Relaxed structures: ZrAl3

In ZrAl3, a fraction x of the Zr atoms was replaced by Hf. Every composition used one cell of 16 atoms with 4 of these sites, and the atoms and the lattice relaxed.

ZrAl3 (started in I4/mmm), relaxed in AM05 (VASP):
{"group": "Fmmm", "cell": {"a": 5.639, "b": 5.64, "c": 17.122}, "sites": [["Al", "8e", 0.25, 0.25, 0], ["Al", "8f", 0.25, 0.25, 0.25], ["Al", "8i", 0, 0, 0.374], ["Zr", "8i", 0, 0, 0.1187]]}

HfZr3Al12 (Amm2), relaxed in r2SCAN (VASP):
{"group": "Amm2", "cell": {"a": 5.65, "b": 5.651, "c": 17.138}, "sites": [["Al", "2a", 0, 0, 0.3742], ["Al", "2a", 0, 0, 0.626], ["Al", "2b", 0.5, 0, 0.1261], ["Al", "2b", 0.5, 0, 0.8738], ["Al", "8f", 0.2493, 0.2492, 0.0004], ["Al", "8f", 0.2494, 0.2494, 0.2495], ["Hf", "2a", 0, 0, 0.1191], ["Zr", "2a", 0, 0, 0.881], ["Zr", "2b", 0.5, 0, 0.3814], ["Zr", "2b", 0.5, 0, 0.6187]]}

HfZrAl6 (Cmcm), relaxed in AM05 (VASP):
{"group": "Cmcm", "cell": {"a": 5.627, "b": 17.053, "c": 5.626}, "sites": [["Al", "4c", 0, 0.1241, 0.25], ["Al", "4c", 0, 0.3756, 0.25], ["Al", "8d", 0.25, 0.25, 0], ["Al", "8e", 0.2492, 0.5, 0], ["Hf", "4c", 0, 0.3691, 0.75], ["Zr", "4c", 0, 0.131, 0.75]]}

HfAl3 (I4/mmm), relaxed in r2SCAN (VASP):
{"group": "I4/mmm", "cell": {"a": 3.979, "c": 17.003}, "sites": [["Al", "4c", 0, 0.5, 0], ["Al", "4d", 0, 0.5, 0.25], ["Al", "4e", 0, 0, 0.3742], ["Hf", "4e", 0, 0, 0.1192]]}

HfAl3 (I4/mmm), relaxed in AM05 (VASP):
{"group": "I4/mmm", "cell": {"a": 3.972, "c": 16.969}, "sites": [["Al", "4c", 0, 0.5, 0], ["Al", "4d", 0, 0.5, 0.25], ["Al", "4e", 0, 0, 0.3744], ["Hf", "4e", 0, 0, 0.1193]]}
